Relaxed structures: TiTaWN3

In TiTaWN3, every Ta atom was replaced by Nb or Ru. Each began in the structure of TiTaWN3, and the atoms and the lattice relaxed within its symmetry.

TiNbWN3 (Pm), relaxed in PBEsol (VASP):
{"group": "Pm", "cell": {"a": 5.717, "b": 2.875, "c": 7.492, "beta": 102.31}, "sites": [["N", "1a", 0.1132, 0, 0.4456], ["N", "1a", 0.4398, 0, 0.7725], ["N", "1a", 0.7821, 0, 0.1138], ["N", "1b", 0.1114, 0.5, 0.9484], ["N", "1b", 0.4391, 0.5, 0.2773], ["N", "1b", 0.7813, 0.5, 0.6085], ["Nb", "1a", 0.8323, 0, 0.8295], ["Nb", "1b", 0.5009, 0.5, 0.0038], ["Ti", "1a", 0.4994, 0, 0.4993], ["Ti", "1b", 0.8331, 0.5, 0.3347], ["W", "1a", 0.1674, 0, 0.171], ["W", "1b", 0.1665, 0.5, 0.6623]]}

TiRuWN3 (Pm), relaxed in PBEsol (VASP):
{"group": "Pm", "cell": {"a": 5.614, "b": 2.854, "c": 7.511, "beta": 99.73}, "sites": [["N", "1a", 0.1048, 0, 0.4464], ["N", "1a", 0.409, 0, 0.738], ["N", "1a", 0.8055, 0, 0.1339], ["N", "1b", 0.1724, 0.5, 0.9606], ["N", "1b", 0.441, 0.5, 0.2848], ["N", "1b", 0.7659, 0.5, 0.6022], ["Ru", "1a", 0.7737, 0, 0.8097], ["Ru", "1b", 0.5419, 0.5, 0.0277], ["Ti", "1a", 0.4859, 0, 0.4934], ["Ti", "1b", 0.8379, 0.5, 0.3359], ["W", "1a", 0.1799, 0, 0.1608], ["W", "1b", 0.149, 0.5, 0.6734]]}

TiRuWN3 (Pm), held on the lattice of TiTaWN3, relaxed in r2SCAN (VASP):
{"group": "Pm", "cell": {"a": 5.746, "b": 2.892, "c": 7.546, "beta": 102.12}, "sites": [["N", "1a", 0.1078, 0, 0.4465], ["N", "1a", 0.4156, 0, 0.7393], ["N", "1a", 0.8033, 0, 0.1326], ["N", "1b", 0.1657, 0.5, 0.9582], ["N", "1b", 0.4373, 0.5, 0.283], ["N", "1b", 0.7752, 0.5, 0.6063], ["Ru", "1a", 0.7757, 0, 0.8141], ["Ru", "1b", 0.5274, 0.5, 0.0267], ["Ti", "1a", 0.4894, 0, 0.4953], ["Ti", "1b", 0.8371, 0.5, 0.3338], ["W", "1a", 0.174, 0, 0.1594], ["W", "1b", 0.1582, 0.5, 0.6714]]}

TiRuWN3 (Pm), held on the lattice of TiTaWN3, relaxed in PBEsol (VASP):
{"group": "Pm", "cell": {"a": 5.713, "b": 2.876, "c": 7.5, "beta": 102.16}, "sites": [["N", "1a", 0.1076, 0, 0.4466], ["N", "1a", 0.4173, 0, 0.7405], ["N", "1a", 0.8014, 0, 0.1316], ["N", "1b", 0.1651, 0.5, 0.9577], ["N", "1b", 0.4381, 0.5, 0.2832], ["N", "1b", 0.7737, 0.5, 0.6059], ["Ru", "1a", 0.7782, 0, 0.8155], ["Ru", "1b", 0.5282, 0.5, 0.0242], ["Ti", "1a", 0.4899, 0, 0.4951], ["Ti", "1b", 0.8366, 0.5, 0.3346], ["W", "1a", 0.1736, 0, 0.1594], ["W", "1b", 0.157, 0.5, 0.6724]]}
